Relaxed structures: Cs2O

Biaxial strain was applied to Cs2O in the (0001) plane. Positive strain is tensile. The atoms and the rest of the lattice relaxed, so that the only stress is the imposed one.

Cs2O (R-3m), relaxed in RPBE (GPAW) (doubtful: it relaxed to a cell whose proportions differ from the given one's by over 8%):
{"group": "R-3m", "cell": {"a": 4.4, "c": 25.183}, "sites": [["Cs", "6c", 0, 0, 0.2729], ["O", "3a", 0, 0, 0]]}

Cs2O (R-3m), relaxed in revPBE+D3(BJ) (SIESTA):
{"group": "R-3m", "cell": {"a": 4.18, "c": 20.175}, "sites": [["Cs", "6c", 0, 0, 0.2576], ["O", "3a", 0, 0, 0]]}

Cs2O (R-3m), -0.75% biaxial strain in the (0001) plane, relaxed in PBEsol (VASP):
{"group": "R-3m", "cell": {"a": 4.094, "c": 20.763}, "sites": [["Cs", "6c", 0, 0, 0.2599], ["O", "3a", 0, 0, 0]]}

Cs2O (R-3m), -0.75% biaxial strain in the (0001) plane, relaxed in r2SCAN (VASP):
{"group": "R-3m", "cell": {"a": 4.174, "c": 20.367}, "sites": [["Cs", "6c", 0, 0, 0.2584], ["O", "3a", 0, 0, 0]]}

Cs2O (R-3m), -0.75% biaxial strain in the (0001) plane, relaxed in revPBE+D3(BJ) (SIESTA):
{"group": "R-3m", "cell": {"a": 4.149, "c": 20.313}, "sites": [["Cs", "6c", 0, 0, 0.2575], ["O", "3a", 0, 0, 0]]}

Cs2O (R-3m), -1.5% biaxial strain in the (0001) plane, relaxed in PBEsol (VASP):
{"group": "R-3m", "cell": {"a": 4.063, "c": 20.989}, "sites": [["Cs", "6c", 0, 0, 0.2601], ["O", "3a", 0, 0, 0]]}

Cs2O (R-3m), -1.5% biaxial strain in the (0001) plane, relaxed in r2SCAN (VASP):
{"group": "R-3m", "cell": {"a": 4.143, "c": 20.527}, "sites": [["Cs", "6c", 0, 0, 0.2584], ["O", "3a", 0, 0, 0]]}

Cs2O (R-3m), -1.5% biaxial strain in the (0001) plane, relaxed in revPBE+D3(BJ) (SIESTA):
{"group": "R-3m", "cell": {"a": 4.118, "c": 20.455}, "sites": [["Cs", "6c", 0, 0, 0.2575], ["O", "3a", 0, 0, 0]]}

Cs2O (R-3m), -2.25% biaxial strain in the (0001) plane, relaxed in PBEsol (VASP):
{"group": "R-3m", "cell": {"a": 4.032, "c": 21.144}, "sites": [["Cs", "6c", 0, 0, 0.2601], ["O", "3a", 0, 0, 0]]}

Cs2O (R-3m), -2.25% biaxial strain in the (0001) plane, relaxed in RPBE (GPAW) (doubtful: it relaxed to a cell whose proportions differ from the given one's by over 8%):
{"group": "R-3m", "cell": {"a": 4.3, "c": 25.492}, "sites": [["Cs", "6c", 0, 0, 0.2724], ["O", "3a", 0, 0, 0]]}

Cs2O (R-3m), -2.25% biaxial strain in the (0001) plane, relaxed in r2SCAN (VASP):
{"group": "R-3m", "cell": {"a": 4.111, "c": 20.674}, "sites": [["Cs", "6c", 0, 0, 0.2583], ["O", "3a", 0, 0, 0]]}

Cs2O (R-3m), -2.25% biaxial strain in the (0001) plane, relaxed in revPBE+D3(BJ) (SIESTA):
{"group": "R-3m", "cell": {"a": 4.086, "c": 20.577}, "sites": [["Cs", "6c", 0, 0, 0.2574], ["O", "3a", 0, 0, 0]]}

Cs2O (R-3m), -2.25% biaxial strain in the (0001) plane, other dimensions held, relaxed in PBEsol (VASP):
{"group": "R-3m", "cell": {"a": 4.032, "c": 20.649}, "sites": [["Cs", "6c", 0, 0, 0.2585], ["O", "3a", 0, 0, 0]]}

Cs2O (R-3m), -2.25% biaxial strain in the (0001) plane, other dimensions held, relaxed in r2SCAN (VASP):
{"group": "R-3m", "cell": {"a": 4.111, "c": 20.174}, "sites": [["Cs", "6c", 0, 0, 0.2568], ["O", "3a", 0, 0, 0]]}

Cs2O (R-3m), -2.25% biaxial strain in the (0001) plane, other dimensions held, relaxed in revPBE+D3(BJ) (SIESTA):
{"group": "R-3m", "cell": {"a": 4.086, "c": 20.178}, "sites": [["Cs", "6c", 0, 0, 0.2562], ["O", "3a", 0, 0, 0]]}
